Relaxed structures: Ta2NbCN2

In Ta2NbCN2, every Nb atom was replaced by Ti, V, Mo or W. Each began in the structure of Ta2NbCN2, and the atoms and the lattice relaxed within its symmetry.

Ta2WCN2 (Amm2), relaxed in LDA (Quantum ESPRESSO):
{"group": "Amm2", "cell": {"a": 2.86, "b": 9.048, "c": 5.107}, "sites": [["C", "2a", 0, 0, 0.3861], ["N", "4d", 0, 0.1934, 0.8093], ["Ta", "4e", 0.5, 0.1655, 0.5001], ["W", "2a", 0, 0, 0.9952]]}
